Crystal record: Ta2NbRu3Ni3Cu3 (P-1)

Ta2NbRu3Ni3Cu3 was derived from NbRuNiCu (Pmmm) by replacing 66.7% of the Nb by Ta in an ordered pattern.

How was it computed?
r2SCAN: meta-GGA DFT, gave the structure
HSE06: hybrid DFT, relaxed for itself
PBEsol: plane-wave DFT, relaxed for itself
SevenNet-0: machine-learned potential, relaxed for itself

Computing times, on virtual CPUs of a shared AMD EPYC server
Method | k-points | One run
r2SCAN | 7×7×5 | 3.4 min on 2 CPUs
PBEsol | 7×7×5 | 2.3 min on 1 CPU
HSE06 | 7×7×5 | 2.3 min on 8 CPUs
HSE12s | 7×7×5 | 2.7 min on 8 CPUs
SevenNet-0 | n/a | under 1 s on 1 CPU
One run is the wall time to compute the 12-atom cell from scratch, at fixed geometry with those k-points, plus any analysis of its bands, orbitals and charges, which differs between methods.

The properties listed below are for a state with no moment on Ni. HSE06 tends to make a metal's bands too wide and its moments too large, so a GGA is often nearer to measurement. The density of states is a broadened average over interpolated bands, and can be 20% or more from the value at the Fermi level itself.

Where are the atoms?
The crystal is triclinic (P-1). Its primitive cell in fractional coordinates:
a, b, c = 5.158, 5.303, 6.511 Å; α, β, γ = 84.15°, 93.42°, 116.75°
Ni 0.9989 0.4996 0.999
Ni 0.3333 0.1667 0.3333
Ni 0.6677 0.8337 0.6676
Cu 0.5 0.4997 0.9995
Cu 0.8333 0.1667 0.3333
Cu 0.1666 0.8336 0.6672
Ta 0.9993 0.0006 0.0006
Ta 0.6673 0.3327 0.6661
Nb 0.3333 0.6667 0.3333
Ru 0.8333 0.6667 0.3333
Ru 0.1682 0.3341 0.6664
Ru 0.4985 0.9992 0.0003

What is known of its stability?
At 0 K, r2SCAN finds no imaginary vibration at the zone centre.

What does the calculation predict?
Property | r2SCAN | HSE06 | PBEsol | SevenNet-0
Formation energy (eV/atom) | −0.207 | −0.215 | −0.206 | −0.076
Volume per atom (Å³) | 13.18 | 13.15 | 13.02 | 13.83
Bulk modulus (GPa) | n/a | n/a | 243 | 187
Density of states within 0.4 eV of E_F (states/eV per atom) | 0.35 | 0.22 | 0.37 | n/a
Shear modulus (GPa) | n/a | n/a | 109 | 28
Debye temperature from elasticity (K) | n/a | n/a | 427 | 221

It has no band gap in r2SCAN. It has none in HSE06 or HSE12s either.